Relaxed structures: MgSiO3

The crystal structure of MgSiO3 was changed from Cmcm to R-3 or Pmma. The composition was held, and the atoms and the lattice relaxed within each structure's symmetry.

MgSiO3 (Cmcm), relaxed in r2SCAN+D3(BJ) (VASP):
{"group": "Cmcm", "cell": {"a": 2.676, "b": 9.039, "c": 6.627}, "sites": [["Mg", "4c", 0, 0.2592, 0.75], ["O", "4c", 0, 0.0731, 0.25], ["O", "8f", 0, 0.3732, 0.0562], ["Si", "4a", 0, 0, 0]]}

MgSiO3 (Cmcm), relaxed in rev-vdW-DF2 (VASP):
{"group": "Cmcm", "cell": {"a": 2.703, "b": 9.135, "c": 6.689}, "sites": [["Mg", "4c", 0, 0.2598, 0.75], ["O", "4c", 0, 0.0734, 0.25], ["O", "8f", 0, 0.3731, 0.0559], ["Si", "4a", 0, 0, 0]]}

MgSiO3 (Cmcm), relaxed in SCAN+rVV10 (VASP):
{"group": "Cmcm", "cell": {"a": 2.678, "b": 9.048, "c": 6.632}, "sites": [["Mg", "4c", 0, 0.2594, 0.75], ["O", "4c", 0, 0.0732, 0.25], ["O", "8f", 0, 0.3733, 0.0561], ["Si", "4a", 0, 0, 0]]}

MgSiO3 (Cmcm), relaxed in PBEsol+D3(BJ) (SIESTA):
{"group": "Cmcm", "cell": {"a": 2.69, "b": 9.067, "c": 6.633}, "sites": [["Mg", "4c", 0, 0.2601, 0.75], ["O", "4c", 0, 0.0718, 0.25], ["O", "8f", 0, 0.3717, 0.0552], ["Si", "4a", 0, 0, 0]]}

MgSiO3 (R-3), relaxed in r2SCAN+D3(BJ) (VASP):
{"group": "R-3", "cell": {"a": 4.717, "c": 13.475}, "sites": [["Mg", "6c", 0, 0, 0.141], ["O", "18f", 0.0115, 0.6314, 0.926], ["Si", "6c", 0, 0, 0.3426]]}

MgSiO3 (R-3), relaxed in rev-vdW-DF2 (VASP):
{"group": "R-3", "cell": {"a": 4.764, "c": 13.601}, "sites": [["Mg", "6c", 0, 0, 0.1402], ["O", "18f", 0.0118, 0.6312, 0.926], ["Si", "6c", 0, 0, 0.3427]]}

MgSiO3 (R-3), relaxed in SCAN+rVV10 (VASP):
{"group": "R-3", "cell": {"a": 4.719, "c": 13.479}, "sites": [["Mg", "6c", 0, 0, 0.1409], ["O", "18f", 0.0116, 0.6314, 0.926], ["Si", "6c", 0, 0, 0.3427]]}

MgSiO3 (R-3), relaxed in PBEsol+D3(BJ) (SIESTA):
{"group": "R-3", "cell": {"a": 4.745, "c": 13.485}, "sites": [["Mg", "6c", 0, 0, 0.1386], ["O", "18f", 0.0119, 0.6293, 0.9254], ["Si", "6c", 0, 0, 0.3422]]}

MgSiO3 (Pmma), unstable to distortion according to a learned potential, relaxed in rev-vdW-DF2 (VASP):
{"group": "Pmma", "cell": {"a": 8.498, "b": 2.882, "c": 4.523}, "sites": [["Mg", "2a", 0, 0, 0], ["O", "2e", 0.25, 0, 0.6465], ["O", "4j", 0.0945, 0.5, 0.2348], ["Si", "2f", 0.25, 0.5, 0.438]]}

MgSiO3 (Pmma), unstable to distortion according to a learned potential, relaxed in PBEsol+D3(BJ) (SIESTA):
{"group": "Pmma", "cell": {"a": 8.065, "b": 2.871, "c": 4.511}, "sites": [["Mg", "2a", 0, 0, 0], ["O", "2e", 0.25, 0, 0.6685], ["O", "4j", 0.0881, 0.5, 0.247], ["Si", "2f", 0.25, 0.5, 0.4545]]}
